Relaxed structures: Pt3Ni7

Films of Pt3Ni7 were cut with (100) or (110) faces. Each has the bulk's composition, and bare surfaces. Indices refer to the conventional cell of the ordered crystal (C2/m). On the cubic axes of the simpler crystal in which Ni and Pt aren't told apart, (100) is of the type {110} and (110) is of the type {511}. The in-plane lattice was held at the bulk's, and all atoms relaxed.

Pt3Ni7 (C2/m), spin-polarized, relaxed in PBEsol:
{"group": "C2/m", "cell": {"a": 13.062, "b": 3.64, "c": 5.121, "beta": 101.82}, "sites": [["Ni", "2a", 0, 0, 0], ["Ni", "4i", 0.0977, 0.5, 0.8027], ["Ni", "4i", 0.0994, 0.5, 0.304], ["Ni", "4i", 0.1994, 0, 0.5996], ["Pt", "2c", 0, 0, 0.5], ["Pt", "4i", 0.1966, 0, 0.1082]]}

The (100) surface of Pt3Ni7 (C2/m), 12.8 Å film, spin-polarized, relaxed in r2SCAN:
20
Lattice="3.6648 0 0 0 5.1495 0 0 0 24.4919" pbc="T T F"
Pt 1.832 1.325 6.509
Ni 1.832 3.9 6.543
Ni 0 0.052 7.714
Ni 0 2.605 7.699
Ni 1.832 1.329 9.03
Pt 1.832 3.902 9.01
Ni 0 0.036 10.307
Ni 0 2.61 10.285
Pt 1.832 1.311 11.546
Ni 1.832 3.939 11.587
Ni 0 0.097 12.905
Pt 0 2.725 12.946
Ni 1.832 1.426 14.207
Ni 1.832 3.999 14.185
Pt 0 0.134 15.482
Ni 0 2.707 15.462
Ni 1.832 1.431 16.793
Ni 1.832 3.984 16.778
Ni 0 0.136 17.949
Pt 0 2.711 17.983

The (100) surface of Pt3Ni7 (C2/m), 12.8 Å film, spin-polarized, relaxed in PBEsol:
20
Lattice="3.6401 0 0 0 5.1207 0 0 0 24.4919" pbc="T T F"
Pt 1.82 1.341 6.567
Ni 1.82 3.902 6.621
Ni 0 2.621 7.746
Ni 0 0.062 7.75
Ni 1.82 1.338 9.049
Pt 1.82 3.9 9.063
Ni 0 0.05 10.318
Ni 0 2.617 10.31
Pt 1.82 1.313 11.552
Ni 1.82 3.923 11.601
Ni 0 0.09 12.891
Pt 0 2.701 12.94
Ni 1.82 1.396 14.182
Ni 1.82 3.964 14.174
Pt 0 0.114 15.429
Ni 0 2.675 15.443
Ni 1.82 1.393 16.746
Ni 1.82 3.952 16.742
Ni 0 0.112 17.871
Pt 0 2.673 17.925

The (110) surface of Pt3Ni7 (C2/m), 14.0 Å film, spin-polarized, relaxed in r2SCAN:
40
Lattice="5.1495 -0.0162 0 -1.3663 6.7019 0 0 0 26.3196" pbc="T T F"
Ni 2.462 5.943 6.624
Ni -0.085 5.961 6.623
Pt 0.019 3.415 7.183
Ni 2.54 3.464 7.282
Pt 2.559 1.035 7.774
Ni -0.018 1.001 7.852
Ni 1.212 5.211 8.6
Pt 3.756 5.236 8.6
Ni 1.273 2.707 9.269
Ni 3.868 2.683 9.265
Ni 1.283 0.297 9.968
Ni 3.837 0.251 9.967
Pt 0.012 4.444 10.728
Ni 2.526 4.468 10.712
Ni -0.007 2.006 11.385
Pt 2.57 2.004 11.368
Ni 1.231 6.24 12.106
Pt 3.75 6.265 12.095
Ni 1.291 3.73 12.822
Ni 3.851 3.702 12.826
Ni 1.283 1.303 13.493
Ni 3.842 1.275 13.497
Pt 0.017 5.442 14.225
Ni 2.537 5.467 14.214
Ni -0.008 3.015 14.934
Pt 2.564 3.001 14.952
Ni 2.608 0.537 15.608
Pt -0.028 0.577 15.592
Ni 3.851 4.708 16.352
Ni 1.297 4.754 16.352
Ni 1.266 2.322 17.055
Ni 3.861 2.298 17.051
Pt 0.011 6.471 17.719
Ni 2.555 6.496 17.719
Ni 0.002 4.02 18.468
Pt 2.574 3.97 18.545
Ni 2.594 1.541 19.037
Pt -0.035 1.606 19.136
Ni 3.853 5.746 19.697
Ni 1.305 5.764 19.696

The (110) surface of Pt3Ni7 (C2/m), 14.0 Å film, spin-polarized, relaxed in PBEsol:
40
Lattice="5.1207 -0.0002 0 -1.3381 6.6466 0 0 0 26.3196" pbc="T T F"
Ni -0.062 5.912 6.674
Ni 2.48 5.896 6.677
Pt 0.022 3.416 7.225
Ni 2.529 3.483 7.329
Pt 2.553 1.05 7.815
Ni -0.011 1.009 7.897
Ni 1.242 5.183 8.64
Pt 3.763 5.208 8.639
Ni 1.275 2.69 9.306
Ni 3.851 2.676 9.305
Ni 1.286 0.297 9.985
Ni 3.822 0.273 9.986
Pt 0.028 4.403 10.743
Ni 2.531 4.44 10.724
Ni 0.001 1.99 11.402
Pt 2.561 1.994 11.398
Ni 1.248 6.187 12.112
Pt 3.758 6.227 12.09
Ni 1.291 3.707 12.826
Ni 3.843 3.69 12.826
Ni 1.278 1.293 13.494
Ni 3.829 1.276 13.493
Pt 0.024 5.403 14.229
Ni 2.535 5.443 14.207
Ni -0.001 2.993 14.917
Pt 2.56 2.989 14.922
Ni 2.589 0.542 15.595
Pt -0.028 0.58 15.577
Ni 1.299 4.709 16.334
Ni 3.835 4.686 16.335
Ni 1.27 2.307 17.014
Ni 3.846 2.293 17.014
Pt 0.019 6.421 17.68
Ni 2.54 6.446 17.68
Ni 0.011 3.974 18.423
Pt 2.568 3.933 18.505
Ni 2.592 1.499 18.991
Pt -0.022 1.567 19.095
Ni 1.303 5.733 19.643
Ni 3.844 5.717 19.645
